Relaxed structures: Ti3Sn

Biaxial strain was applied to Ti3Sn in the (010) plane. Positive strain is tensile. Indices refer to the conventional cell of the ordered crystal (Cmcm). On the hexagonal axes of the simpler crystal in which Ti and Sn aren't told apart, (010) is of the type {10-10}. The atoms and the rest of the lattice relaxed, so that the only stress is the imposed one.

Ti3Sn (Cmcm), -1% biaxial strain in the (010) plane, relaxed in PBE (VASP):
{"group": "Cmcm", "cell": {"a": 5.715, "b": 10.601, "c": 4.699}, "sites": [["Sn", "4c", 0, 0.3327, 0.75], ["Ti", "4c", 0, 0.1781, 0.25], ["Ti", "8g", 0.2408, 0.0723, 0.75]]}

Ti3Sn (Cmcm), +1% biaxial strain in the (010) plane, relaxed in PBE (VASP):
{"group": "Cmcm", "cell": {"a": 5.83, "b": 10.39, "c": 4.794}, "sites": [["Sn", "4c", 0, 0.3327, 0.75], ["Ti", "4c", 0, 0.1739, 0.25], ["Ti", "8g", 0.2423, 0.0757, 0.75]]}

Ti3Sn (Cmcm), +2% biaxial strain in the (010) plane, relaxed in PBE (VASP):
{"group": "Cmcm", "cell": {"a": 5.888, "b": 10.188, "c": 4.841}, "sites": [["Sn", "4c", 0, 0.3334, 0.25], ["Ti", "4c", 0, 0.1638, 0.75], ["Ti", "8g", 0.2466, 0.0824, 0.25]]}

Ti3Sn (Cmcm), +2% biaxial strain in the (010) plane, other dimensions held, relaxed in PBE (VASP):
{"group": "Cmcm", "cell": {"a": 5.888, "b": 10.501, "c": 4.841}, "sites": [["Sn", "4c", 0, 0.3328, 0.75], ["Ti", "4c", 0, 0.1737, 0.25], ["Ti", "8g", 0.2421, 0.0756, 0.75]]}
